Relaxed structures: Fe2CoPt3Ni2

Biaxial strain was applied to Fe2CoPt3Ni2 in the (001) plane. Positive strain is tensile. Indices refer to the conventional cell of the ordered crystal (Pmm2). On the tetragonal axes of the simpler crystal in which Ni and Pt aren't told apart, (001) is of the type {001}. The atoms and the rest of the lattice relaxed, so that the only stress is the imposed one.

Fe2CoPt3Ni2 (Pmm2), +0.5% biaxial strain in the (001) plane, spin-polarized, relaxed in PBEsol (VASP):
{"group": "Pmm2", "cell": {"a": 3.726, "b": 3.738, "c": 7.26}, "sites": [["Co", "1d", 0.5, 0.5, 0.0056], ["Fe", "1a", 0, 0, 0.0074], ["Fe", "1a", 0, 0, 0.4924], ["Ni", "1c", 0.5, 0, 0.251], ["Ni", "1d", 0.5, 0.5, 0.4942], ["Pt", "1b", 0, 0.5, 0.25], ["Pt", "1b", 0, 0.5, 0.7499], ["Pt", "1c", 0.5, 0, 0.7496]]}

Fe2CoPt3Ni2 (Pmm2), +1% biaxial strain in the (001) plane, spin-polarized, relaxed in PBEsol (VASP):
{"group": "Pmm2", "cell": {"a": 3.744, "b": 3.757, "c": 7.219}, "sites": [["Co", "1d", 0.5, 0.5, 0.0057], ["Fe", "1a", 0, 0, 0.0074], ["Fe", "1a", 0, 0, 0.4923], ["Ni", "1c", 0.5, 0, 0.2511], ["Ni", "1d", 0.5, 0.5, 0.4941], ["Pt", "1b", 0, 0.5, 0.2499], ["Pt", "1b", 0, 0.5, 0.7499], ["Pt", "1c", 0.5, 0, 0.7496]]}

Fe2CoPt3Ni2 (Pmm2), +1.5% biaxial strain in the (001) plane, spin-polarized, relaxed in PBEsol (VASP):
{"group": "Pmm2", "cell": {"a": 3.763, "b": 3.776, "c": 7.179}, "sites": [["Co", "1d", 0.5, 0.5, 0.0059], ["Fe", "1a", 0, 0, 0.0075], ["Fe", "1a", 0, 0, 0.4922], ["Ni", "1c", 0.5, 0, 0.2511], ["Ni", "1d", 0.5, 0.5, 0.4941], ["Pt", "1b", 0, 0.5, 0.2498], ["Pt", "1b", 0, 0.5, 0.7499], ["Pt", "1c", 0.5, 0, 0.7495]]}

Fe2CoPt3Ni2 (Pmm2), +1.5% biaxial strain in the (001) plane, other dimensions held, spin-polarized, relaxed in PBEsol (VASP):
{"group": "Pmm2", "cell": {"a": 3.763, "b": 3.776, "c": 7.3}, "sites": [["Co", "1d", 0.5, 0.5, 0.0054], ["Fe", "1a", 0, 0, 0.0071], ["Fe", "1a", 0, 0, 0.4926], ["Ni", "1c", 0.5, 0, 0.2511], ["Ni", "1d", 0.5, 0.5, 0.4944], ["Pt", "1b", 0, 0.5, 0.2499], ["Pt", "1b", 0, 0.5, 0.7499], ["Pt", "1c", 0.5, 0, 0.7496]]}
